Tetragonal SrLaAu4Sn4 from first principles

SrLaAu4Sn4 was derived from SrAu2Sn2 (P4/nmm) by making a 2 + 2 superlattice of Sr and La (001) planes.

Method
The geometry is from r2SCAN (VASP, 450 eV cutoff) under symmetry constraints. Values from PBEsol (GPAW) and the machine-learned potential PET-MAD-S 1.6 follow a separate relaxation.

Computing times, on virtual CPUs of a shared AMD EPYC server
Method | k-points | One run
r2SCAN (VASP) | 7×7×2 | not given
r2SCAN (GPAW) | 7×7×2 | 50 min on 8 CPUs
PBEsol (GPAW) | 7×7×2 | 8.7 min on 8 CPUs
PET-MAD-S 1.6 | n/a | under 1 s on 1 CPU
One run is the wall time to compute the 20-atom cell from scratch, at fixed geometry with those k-points, plus any analysis of its bands, orbitals and charges, which differs between methods.

A machine-learned potential finds that this structure, once disturbed, distorts and gains at least 5 meV per atom. The density of states is a broadened average over interpolated bands, and can be 20% or more from the value at the Fermi level itself.

Properties
Property | r2SCAN | PBEsol | PET-MAD-S 1.6
Formation energy (eV/atom) | −0.632 | −0.639 | −0.604
Volume per atom (Å³) | 24.88 | 24.24 | 24.68
Density of states within 0.4 eV of E_F (states/eV per atom) | 0.38 | 0.40 | n/a

It has no band gap in r2SCAN.

Stability
At 0 K, PET-MAD-S 1.6 finds a vibration that is very soft or unstable.

Structure
Tetragonal, P4/nmm (No. 129, origin choice 1), with a = 4.702 Å, c = 22.507 Å
La 2c (0, 1/2, 0.1322)
Sr 2c (1/2, 0, 0.3682)
Sn 2a (0, 0, 0), 2b (0, 0, 1/2), 2c (1/2, 0, 0.1833), 2c (0, 1/2, 0.3119)
Au 4f (0, 0, 0.2463), 2c (1/2, 0, 0.0662), 2c (0, 1/2, 0.4309)